Magnetic moments of GdRhSb2 (P4/nmm)

The starting structure is that of GdAuAs2 (Cmce), with As replaced by Sb, and Au replaced by Rh.

Method
VASP relaxed the atoms and the lattice in PBE+U, with PBE PAW potentials (Rh_pv, Sb, Gd), a 520 eV cutoff, Gaussian smearing of 0.1 eV, U = 6 eV on Gd f and 6×6×2 k-points along the computed cell's own vectors. The spins are collinear and spin–orbit coupling is left out, so no moment has an orbital part. An atom's moment is the part within a sphere round it, so the atoms' moments needn't add up to the cell's. In a test, a search of spin orders like the one below ended with antiparallel spins for three in four known antiferromagnets, and with parallel ones for seven in eight ferromagnets.

Computing times, on virtual CPUs of a shared server
Method | k-points | Work | Runs | Total CPU time
PBE+U (VASP) | 6×6×2 | 1 cell of 16 atoms, relaxed | 6 | 14 h
A total includes any relaxation, mostly from another method's geometry, and further runs for band edges, spin states, other properties or references, whose cells and meshes can differ.

The PBE+U formation energy is against the pure elements, each relaxed by the same method, and has no fitted corrections. In a test on known compounds, such values lay typically 0.05 eV per atom from measured enthalpies, and over 0.18 in one case of ten. It doesn't show whether the crystal is stable against other compounds.

Structure
The crystal is tetragonal (P4/nmm). Its 16-atom cell in JSON:
{"lattice_angstrom": [[3.0984, -3.0984, 0.0], [3.0984, 3.0984, 0.0], [0.0, 0.0, 19.6022]], "species": ["Rh", "Rh", "Rh", "Rh", "Sb", "Sb", "Sb", "Sb", "Sb", "Sb", "Sb", "Sb", "Gd", "Gd", "Gd", "Gd"], "fractional": [[0.25, 0.25, 0.25], [0.25, 0.25, 0.75], [0.75, 0.75, 0.75], [0.75, 0.75, 0.25], [0.25, 0.75, 0.3275], [0.75, 0.25, 0.6725], [0.75, 0.25, 0.1725], [0.25, 0.75, 0.8275], [0.25, 0.25, 0.5], [0.25, 0.25, 0.0], [0.75, 0.75, 0.5], [0.75, 0.75, 0.0], [0.75, 0.25, 0.3735], [0.25, 0.75, 0.6265], [0.25, 0.75, 0.1265], [0.75, 0.25, 0.8735]]}

Spin moments in μB, in the same order of atoms:
PBE+U: 0.00 0.00 0.00 0.00 −0.01 0.01 0.01 −0.01 0.00 0.00 0.00 0.00 6.93 −6.93 −6.93 6.93

Results
Property | Method and value
Net spin moment of the 16-atom cell | PBE+U gives 0.00 μB
Formation energy | PBE+U gives −0.769 eV/atom
Volume | PBE+U gives 23.52 Å³ per atom

In PBE+U the state given has antiparallel spins that cancel, and no gap or one of under 0.1 eV. Its spins started with sizes of 7 μB on Gd. The crystal was first relaxed from a start with parallel spins, and two other patterns of signs were then tried at that geometry. The lower lay 7 meV per atom of Gd below the first state, so it was relaxed in its turn and is the one given. The first had parallel spins, with a net moment of 28.80 μB for this cell. So small a difference leaves the true order open. The relaxation kept the symmetry of the atoms and their starting spins. Any distortions of under 0.02 Å were then averaged out. The crystal started in the space group Cmce and ended in P4/nmm. That change may belong to this one state at 0 K, and need not be seen in a sample.